Monoclinic Sn2BiSb3Te8 from first principles

The starting structure is that of SnSb2Te4 (R-3m), with 1/4 of the Sb replaced by Bi in one ordered arrangement.

rev-vdW-DF2: plane-wave DFT (VASP), gave the structure

Computing times, on virtual CPUs of a shared server
Method | k-points | One run
rev-vdW-DF2 (VASP) | 4×6×2 | 4 min on 6 CPUs
One run is the wall time to compute the 14-atom cell from scratch, at fixed geometry with those k-points, plus any analysis of its bands, orbitals and charges, which differs between methods.

Spin-orbit coupling is left out of the properties listed below, though the crystal holds Bi and Te.

The crystal is monoclinic (Pm). Its primitive cell in extended XYZ format, in Å:
14
Lattice="7.5996 0 0.0048 0 4.3866 0 -2.5242 0 13.8783" pbc="T T T"
Sn 5.076 0 13.823
Sn 3.798 2.193 0.014
Sb 2.539 0 9.983
Sb -1.256 2.193 10.017
Sb 6.321 2.193 3.908
Te 5.081 0 8.351
Te -0.055 0 5.586
Te 5.09 0 1.886
Te 0.019 0 11.977
Te 1.273 2.193 8.316
Te 3.854 2.193 5.617
Te 1.246 2.193 1.862
Te 3.8 2.193 11.963
Bi 2.54 0 3.881

Sn has 6 Te at 3.14 to 3.18 Å; Bi has 6 Te at 3.09 to 3.25 Å; Sb has 6 Te at 3.00 to 3.25 Å.

Band gap (eV): rev-vdW-DF2 gives 0.15
Formation energy (eV/atom): rev-vdW-DF2 gives −0.196
Volume per atom (Å³): rev-vdW-DF2 gives 33.05

The rev-vdW-DF2 gap is so narrow that the bands may be crossed or inverted.